Relaxed structures from a DFT study of Hf on Ga's site in ZnInGaO4 (R3m)

They can include metastable forms and reference structures, such as a clean host or a free molecule. Learned potentials proposed many of the starting structures, and made any amorphous part.

A periodic cell (Ga8HfIn9O36Zn9, charge +1), relaxed in r2SCAN:
63
Lattice="-4.966 -8.6013 0 4.966 -8.6013 0 -1.6553 -4.7785 8.5883" pbc="T T T"
Zn -1.655 -14.333 0.006
Zn -4.958 -8.611 0.004
Zn 1.649 -8.61 0.005
O 1.65 -12.424 0.447
O 0.009 -15.29 0.564
O -1.654 -12.418 0.561
O -3.302 -9.566 0.556
O -0.008 -9.568 0.562
O 3.31 -9.569 0.565
O -1.661 -6.697 0.566
O 1.654 -6.694 0.554
O -0.001 -3.819 0.566
O 0.01 -17.21 2.505
Ga -0.028 -15.327 2.527
O 1.659 -14.403 2.512
O -1.654 -14.337 2.502
Ga -1.698 -12.434 2.526
Hf 1.655 -12.426 2.51
O -3.308 -11.465 2.517
O -0.055 -11.438 2.505
O 3.37 -11.439 2.513
Ga -3.306 -9.561 2.518
Ga -0.014 -9.518 2.525
Ga 3.327 -9.517 2.528
O -1.658 -8.608 2.518
O 1.656 -8.603 2.505
Ga -1.62 -6.727 2.529
Ga 1.655 -6.691 2.519
O 0.004 -5.737 2.499
Ga 0.048 -3.836 2.529
O -1.659 -18.177 4.468
O -3.315 -15.289 4.462
O 0.012 -15.281 4.467
O -4.983 -12.425 4.472
O -1.633 -12.417 4.472
O -3.31 -9.559 4.462
O 0.003 -9.582 4.472
O -1.664 -6.676 4.472
O 1.65 -12.423 4.556
In 0.002 -17.204 5.525
In -1.657 -14.331 5.527
In -3.307 -11.467 5.525
In -1.656 -8.606 5.526
In 1.649 -8.603 5.526
In -0.002 -5.734 5.546
In 1.653 -14.352 5.605
In -0.02 -11.458 5.632
In 3.323 -11.461 5.606
O -1.66 -16.245 6.567
O -3.311 -13.373 6.593
O -0.013 -13.39 6.629
O -4.953 -10.507 6.592
O -1.679 -10.5 6.623
O 1.657 -10.497 6.629
O -3.309 -7.66 6.592
O -0.006 -7.65 6.593
O -1.653 -4.782 6.629
Zn -1.708 -16.223 8.505
Zn -4.959 -10.564 8.527
Zn -3.269 -7.631 8.527
Zn -3.313 -13.384 8.555
Zn -1.66 -10.514 8.587
Zn -0.002 -7.648 8.555

A periodic cell (Ga24HfIn25O100Zn25, charge +1), relaxed in r2SCAN:
175
Lattice="-8.2766 -4.7785 8.5883 0 9.557 8.5883 -8.2766 4.7785 -8.5883" pbc="T T T"
Ga -9.93 3.823 -6.068
Ga -6.622 3.823 -6.068
O -8.276 4.778 -6.078
Ga -8.276 6.688 -6.068
O -9.934 3.822 -4.12
O -6.619 3.822 -4.121
O -8.277 6.692 -4.121
In -9.937 1.909 -3.056
In -6.617 1.909 -3.056
In -11.592 4.775 -3.057
In -8.276 4.778 -3.065
In -4.962 4.775 -3.056
In -9.931 7.651 -3.057
In -6.622 7.651 -3.056
In -13.243 1.911 -3.033
In -3.31 1.911 -3.033
In -8.277 10.513 -3.033
O -11.582 2.871 -1.98
O -8.277 2.862 -2.01
O -4.972 2.871 -1.979
O -9.937 5.737 -2.01
O -6.617 5.738 -2.01
O -8.277 8.594 -1.98
Zn -8.276 2.811 -0.075
Zn -9.981 5.763 -0.076
Zn -6.572 5.762 -0.075
Zn -11.59 2.865 -0.016
Zn -4.962 2.865 -0.016
Zn -8.276 8.604 -0.016
O -8.275 4.778 0.453
O -13.239 1.913 0.556
O -9.927 1.913 0.566
O -6.626 1.912 0.565
O -3.313 1.913 0.557
O -11.583 4.783 0.565
O -4.969 4.783 0.565
O -9.932 7.64 0.565
O -6.62 7.641 0.566
O -8.277 10.509 0.556
Ga -11.596 -0.963 2.526
Ga -8.276 -0.965 2.531
Ga -4.956 -0.964 2.526
O -13.243 0 2.509
O -9.937 -0.023 2.512
O -6.614 -0.023 2.512
O -3.309 -0.001 2.51
Ga -13.248 1.908 2.523
Ga -9.965 1.861 2.534
Ga -6.585 1.86 2.534
Ga -3.303 1.907 2.523
O -8.275 2.805 2.511
O -14.897 2.866 2.509
O -11.585 2.868 2.506
O -4.966 2.867 2.504
O -1.654 2.866 2.51
Ga -14.907 4.774 2.526
Ga -11.646 4.773 2.535
Hf -8.274 4.777 2.508
Ga -4.903 4.773 2.534
Ga -1.643 4.774 2.526
O -13.262 5.739 2.512
O -3.287 5.739 2.513
O -9.984 5.764 2.511
O -6.567 5.764 2.512
Ga -13.249 7.649 2.53
Ga -3.302 7.65 2.531
Ga -9.957 7.699 2.534
Ga -6.594 7.7 2.534
O -11.601 8.616 2.512
O -8.276 8.599 2.506
O -4.949 8.617 2.512
Ga -11.588 10.523 2.526
Ga -8.276 10.519 2.523
Ga -4.964 10.524 2.526
O -9.93 11.468 2.509
O -6.621 11.469 2.509
O -11.587 -0.958 4.476
O -8.277 -0.953 4.479
O -4.967 -0.959 4.476
O -13.234 1.917 4.47
O -9.92 1.919 4.479
O -6.633 1.918 4.48
O -3.319 1.916 4.47
O -14.899 4.781 4.476
O -11.575 4.786 4.48
O -8.276 4.778 4.547
O -4.978 4.785 4.48
O -1.653 4.78 4.476
O -13.241 7.644 4.479
O -9.932 7.631 4.48
O -6.622 7.631 4.479
O -3.313 7.644 4.479
O -11.59 10.513 4.476
O -8.277 10.503 4.47
O -4.964 10.513 4.476
In -8.277 -2.871 5.551
In -9.934 -0.007 5.553
In -6.619 -0.007 5.553
In -8.277 2.844 5.623
In -11.588 2.867 5.552
In -4.965 2.866 5.554
In -13.249 5.736 5.553
In -9.951 5.745 5.624
In -6.602 5.746 5.623
In -3.303 5.736 5.553
In -14.901 8.603 5.551
In -11.592 8.605 5.553
In -8.277 8.602 5.552
In -4.961 8.606 5.553
In -1.652 8.603 5.551
O -9.932 -1.914 6.61
O -6.622 -1.914 6.611
O -8.276 0.937 6.626
O -11.588 0.956 6.606
O -4.965 0.955 6.607
O -13.244 3.823 6.607
O -9.94 3.818 6.632
O -6.614 3.818 6.631
O -3.309 3.822 6.607
O -14.9 6.691 6.61
O -11.603 6.699 6.627
O -8.277 6.699 6.632
O -4.95 6.699 6.626
O -1.653 6.691 6.611
O -13.245 9.558 6.61
O -9.933 9.558 6.607
O -6.622 9.558 6.606
O -3.309 9.558 6.61
Zn -9.93 -1.915 8.577
Zn -6.622 -1.915 8.577
Zn -8.276 0.945 8.595
Zn -11.578 0.956 8.573
Zn -4.974 0.956 8.574
Zn -13.237 3.831 8.574
Zn -9.935 3.819 8.604
Zn -6.616 3.82 8.603
Zn -3.314 3.83 8.574
Zn -14.901 6.693 8.577
Zn -11.596 6.695 8.596
Zn -8.275 6.695 8.604
Zn -4.957 6.694 8.595
Zn -1.652 6.693 8.577
Zn -9.936 9.549 8.574
Zn -6.617 9.549 8.573
Zn -13.246 9.558 8.577
Zn -3.306 9.558 8.577
O -8.276 -2.868 9.143
O -9.934 -0.006 9.146
O -6.618 -0.006 9.146
O -8.276 2.861 9.145
O -13.249 5.735 9.146
O -9.935 5.736 9.144
O -6.616 5.736 9.145
O -3.304 5.734 9.146
O -14.899 8.602 9.142
O -11.591 8.607 9.146
O -4.962 8.606 9.146
O -1.654 8.602 9.143
O -11.595 2.862 9.15
O -4.957 2.862 9.15
O -8.276 8.61 9.15
O -8.275 0.955 11.095
Ga -8.276 2.866 11.118
O -9.928 3.823 11.093
O -6.622 3.823 11.094
Ga -9.932 5.734 11.117
Ga -6.62 5.734 11.118
O -11.586 6.689 11.093
O -8.275 6.686 11.093
O -4.965 6.689 11.095
O -8.277 2.865 13.065
O -9.934 5.735 13.065
O -6.619 5.735 13.065
O -8.277 4.779 15.198
Zn -8.277 4.779 17.164

A periodic cell (Ga8HfIn9O36Zn9, charge +1), relaxed in HSE06:
63
Lattice="-4.966 -8.6013 0 4.966 -8.6013 0 -1.6553 -4.7785 8.5883" pbc="T T T"
Zn -4.959 -8.608 0
Zn 3.307 -5.73 0
O 1.651 -12.424 0.447
O 0.005 -15.289 0.567
O -1.654 -12.418 0.567
O -3.304 -9.564 0.566
O -0.007 -9.565 0.567
O 3.308 -9.566 0.567
O -1.66 -6.695 0.57
O 1.652 -6.691 0.56
O -0.001 -3.82 0.57
O 0.008 -17.209 2.512
Ga -0.028 -15.328 2.53
O 1.657 -14.402 2.513
O -1.654 -14.337 2.508
Ga -1.698 -12.432 2.53
Hf 1.655 -12.426 2.506
O -3.308 -11.467 2.527
O -0.054 -11.439 2.511
O 3.368 -11.439 2.514
Ga -3.306 -9.562 2.525
Ga -0.016 -9.519 2.53
Ga 3.328 -9.517 2.53
O -1.657 -8.607 2.527
O 1.655 -8.604 2.509
Ga -1.624 -6.728 2.533
Ga 1.654 -6.691 2.522
O 0.001 -5.737 2.504
Ga 0.047 -3.834 2.533
O -1.659 -18.176 4.471
O -3.314 -15.291 4.464
O 0.011 -15.282 4.47
O -4.981 -12.429 4.476
O -1.634 -12.421 4.477
O -3.309 -9.56 4.469
O 0.006 -9.581 4.477
O -1.661 -6.678 4.476
O 1.652 -12.424 4.553
In 0 -17.204 5.524
In -1.658 -14.333 5.526
In -3.307 -11.473 5.524
In -1.651 -8.605 5.524
In 1.65 -8.603 5.525
In 0.001 -5.736 5.544
In 1.655 -14.351 5.601
In -0.018 -11.46 5.628
In 3.322 -11.463 5.602
O -1.661 -16.245 6.56
O -3.311 -13.376 6.589
O -0.012 -13.391 6.615
O -4.954 -10.511 6.579
O -1.676 -10.502 6.609
O 1.658 -10.499 6.616
O -3.307 -7.658 6.579
O -0.004 -7.649 6.589
O -1.65 -4.782 6.617
Zn -1.708 -16.22 8.503
Zn -4.961 -10.567 8.521
Zn -3.264 -7.627 8.521
Zn -3.314 -13.383 8.558
Zn -0.008 -13.383 8.587
Zn -1.661 -10.512 8.582
Zn -0.002 -7.646 8.558

A periodic cell (Ga8HfIn9O36Zn9, net moment 1 μB), relaxed in HSE06:
63
Lattice="-4.966 -8.6013 0 4.966 -8.6013 0 -1.6553 -4.7785 8.5883" pbc="T T T"
O 1.658 -12.425 0.446
O 0.01 -15.289 0.562
O -1.649 -12.417 0.563
O -3.299 -9.564 0.561
O -0.002 -9.565 0.564
O 3.314 -9.566 0.562
O -1.656 -6.696 0.567
O 1.657 -6.691 0.552
O 0.005 -3.818 0.567
O 0.013 -17.208 2.504
Ga -0.026 -15.327 2.527
O 1.659 -14.401 2.51
O -1.653 -14.336 2.5
Ga -1.694 -12.432 2.528
Hf 1.662 -12.426 2.506
O -3.304 -11.464 2.521
O -0.047 -11.44 2.505
O 3.371 -11.436 2.51
Ga -3.303 -9.56 2.522
Ga -0.011 -9.516 2.528
Ga 3.33 -9.513 2.527
O -1.655 -8.607 2.522
O 1.658 -8.601 2.502
Ga -1.619 -6.727 2.531
Ga 1.657 -6.689 2.519
O 0.005 -5.735 2.497
Ga 0.051 -3.833 2.531
O -1.656 -18.174 4.468
O -3.31 -15.29 4.464
O 0.014 -15.281 4.468
O -4.977 -12.428 4.473
O -1.629 -12.419 4.474
O 1.655 -12.422 4.55
O -3.306 -9.559 4.467
O 0.011 -9.581 4.474
O -1.656 -6.676 4.473
In 0.003 -17.203 5.524
In -1.654 -14.332 5.528
In -3.302 -11.473 5.525
In -1.646 -8.604 5.525
In 1.655 -8.601 5.528
In 0.006 -5.736 5.547
In 1.66 -14.35 5.602
In -0.013 -11.459 5.631
In 3.328 -11.462 5.603
O -1.655 -16.245 6.562
O -3.305 -13.375 6.589
O -0.006 -13.392 6.614
O -4.948 -10.509 6.58
O -1.673 -10.501 6.61
O 1.664 -10.498 6.615
O -3.303 -7.66 6.58
O 0.001 -7.649 6.588
O -1.645 -4.782 6.616
Zn -1.701 -16.22 8.502
Zn -4.956 -10.567 8.518
Zn -3.259 -7.626 8.518
Zn -3.309 -19.11 8.586
Zn -6.61 -13.386 8.585
Zn -3.309 -13.383 8.555
Zn -0.003 -13.383 8.584
Zn -1.657 -10.511 8.58
Zn 0.004 -7.645 8.555

A periodic cell (Ga8HfIn9O36Zn9, charge +1), relaxed in DD-RSH-CAM:
63
Lattice="-4.966 -8.6013 0 4.966 -8.6013 0 -1.6553 -4.7785 8.5883" pbc="T T T"
Zn -4.959 -8.608 0.003
Zn 1.648 -8.604 0
Zn 3.307 -5.731 0.001
O 1.654 -12.425 0.462
O 0.005 -15.289 0.576
O -1.653 -12.42 0.576
O -3.305 -9.563 0.578
O -0.005 -9.564 0.577
O 3.308 -9.566 0.575
O -1.66 -6.694 0.579
O 1.653 -6.691 0.57
O -0.001 -3.821 0.579
O 0.008 -17.209 2.512
Ga -0.026 -15.329 2.53
O 1.657 -14.399 2.512
O -1.654 -14.336 2.508
Ga -1.699 -12.429 2.532
Hf 1.656 -12.425 2.511
O -3.309 -11.467 2.529
O -0.053 -11.44 2.511
O 3.365 -11.44 2.512
Ga -3.306 -9.562 2.529
Ga -0.019 -9.52 2.531
Ga 3.329 -9.518 2.53
O -1.657 -8.606 2.529
O 1.655 -8.606 2.509
Ga -1.626 -6.729 2.534
Ga 1.653 -6.691 2.523
O 0 -5.736 2.504
Ga 0.046 -3.832 2.534
O -1.662 -18.174 4.466
O -3.314 -15.292 4.46
O 0.009 -15.282 4.467
O -4.981 -12.431 4.473
O -1.636 -12.424 4.475
O -3.309 -9.56 4.472
O 0.008 -9.578 4.474
O -1.658 -6.678 4.473
O 1.652 -12.424 4.554
In -0.004 -17.204 5.522
In -1.661 -14.334 5.526
In -3.308 -11.477 5.523
In -1.648 -8.603 5.523
In 1.65 -8.6 5.526
In 0.003 -5.737 5.542
In 1.657 -14.353 5.598
In -0.02 -11.459 5.623
In 3.325 -11.462 5.598
O -1.662 -16.244 6.553
O -3.312 -13.377 6.582
O -0.011 -13.39 6.601
O -4.955 -10.512 6.569
O -1.675 -10.503 6.596
O 1.657 -10.501 6.602
O -3.308 -7.658 6.567
O -0.004 -7.647 6.581
O -1.65 -4.782 6.606
Zn -1.707 -16.221 8.507
Zn -4.961 -10.566 8.521
Zn -3.265 -7.627 8.521
Zn -3.314 -13.383 8.564
Zn -1.66 -10.512 8.583
Zn -0.001 -7.645 8.564

A periodic cell (Ga8HfIn9O36Zn9, net moment 1 μB), relaxed in DD-RSH-CAM:
63
Lattice="-4.966 -8.6013 0 4.966 -8.6013 0 -1.6553 -4.7785 8.5883" pbc="T T T"
Zn -1.654 -14.332 0.001
Zn -4.954 -8.608 0
Zn 1.653 -8.603 -0.001
O 1.659 -12.425 0.459
O 0.01 -15.289 0.572
O -1.649 -12.418 0.573
O -3.299 -9.563 0.572
O -0.002 -9.564 0.573
O 3.314 -9.565 0.572
O -1.655 -6.696 0.576
O 1.658 -6.691 0.564
O 0.005 -3.819 0.576
O 0.012 -17.208 2.505
Ga -0.026 -15.328 2.53
O 1.659 -14.402 2.509
O -1.652 -14.335 2.5
Ga -1.696 -12.432 2.53
Hf 1.662 -12.426 2.512
O -3.305 -11.464 2.521
O -0.048 -11.439 2.505
O 3.371 -11.436 2.509
Ga -3.303 -9.56 2.526
Ga -0.012 -9.516 2.53
Ga 3.331 -9.513 2.53
O -1.655 -8.606 2.521
O 1.658 -8.601 2.502
Ga -1.619 -6.727 2.533
Ga 1.657 -6.689 2.523
O 0.005 -5.735 2.497
Ga 0.052 -3.833 2.533
O -1.656 -18.173 4.467
O -3.31 -15.29 4.463
O 0.013 -15.282 4.467
O -4.976 -12.428 4.471
O -1.631 -12.421 4.472
O -3.306 -9.559 4.467
O 0.01 -9.578 4.472
O -1.656 -6.678 4.471
O 1.656 -12.423 4.551
In 0.003 -17.203 5.519
In -1.655 -14.332 5.524
In -3.303 -11.473 5.521
In -1.646 -8.604 5.521
In 1.655 -8.601 5.524
In 0.006 -5.736 5.54
In 1.66 -14.351 5.598
In -0.014 -11.459 5.625
In 3.329 -11.462 5.598
O -1.655 -16.245 6.553
O -3.306 -13.376 6.579
O -0.006 -13.391 6.604
O -4.949 -10.51 6.57
O -1.67 -10.502 6.599
O 1.663 -10.499 6.605
O -3.303 -7.658 6.57
O 0.001 -7.648 6.578
O -1.645 -4.783 6.606
Zn -1.701 -16.22 8.504
Zn -4.956 -10.567 8.52
Zn -3.259 -7.626 8.52
Zn -3.309 -13.383 8.559
Zn -1.656 -10.512 8.584
Zn 0.004 -7.644 8.559
